Relaxed structures: CrBiTe2

Hydrostatic pressure was applied to CrBiTe2. The atoms and the lattice relaxed at each pressure.

CrBiTe2 (R-3m), spin-polarized, unstable to distortion according to a learned potential, relaxed in PBEsol:
{"group": "R-3m", "cell": {"a": 3.745, "c": 27.824}, "sites": [["Bi", "3a", 0, 0, 0], ["Cr", "3b", 0, 0, 0.5], ["Te", "6c", 0, 0, 0.1116]]}

CrBiTe2 (R-3m), at 1.5 GPa, spin-polarized, relaxed in PBEsol:
{"group": "R-3m", "cell": {"a": 3.684, "c": 27.777}, "sites": [["Bi", "3a", 0, 0, 0], ["Cr", "3b", 0, 0, 0.5], ["Te", "6c", 0, 0, 0.1109]]}

CrBiTe2 (R-3m), at 1.5 GPa, spin-polarized, relaxed in r2SCAN:
{"group": "R-3m", "cell": {"a": 3.81, "c": 27.798}, "sites": [["Bi", "3a", 0, 0, 0], ["Cr", "3b", 0, 0, 0.5], ["Te", "6c", 0, 0, 0.1113]]}

CrBiTe2 (R-3m), at 3 GPa, spin-polarized, relaxed in PBEsol:
{"group": "R-3m", "cell": {"a": 3.628, "c": 27.75}, "sites": [["Bi", "3a", 0, 0, 0], ["Cr", "3b", 0, 0, 0.5], ["Te", "6c", 0, 0, 0.1102]]}

CrBiTe2 (R-3m), at 3 GPa, spin-polarized, relaxed in r2SCAN:
{"group": "R-3m", "cell": {"a": 3.762, "c": 27.71}, "sites": [["Bi", "3a", 0, 0, 0], ["Cr", "3b", 0, 0, 0.5], ["Te", "6c", 0, 0, 0.1107]]}

CrBiTe2 (R-3m), at 4.5 GPa, spin-polarized, relaxed in PBEsol:
{"group": "R-3m", "cell": {"a": 3.576, "c": 27.749}, "sites": [["Bi", "3a", 0, 0, 0], ["Cr", "3b", 0, 0, 0.5], ["Te", "6c", 0, 0, 0.1096]]}

CrBiTe2 (R-3m), at 4.5 GPa, spin-polarized, relaxed in r2SCAN:
{"group": "R-3m", "cell": {"a": 3.719, "c": 27.632}, "sites": [["Bi", "3a", 0, 0, 0], ["Cr", "3b", 0, 0, 0.5], ["Te", "6c", 0, 0, 0.1102]]}
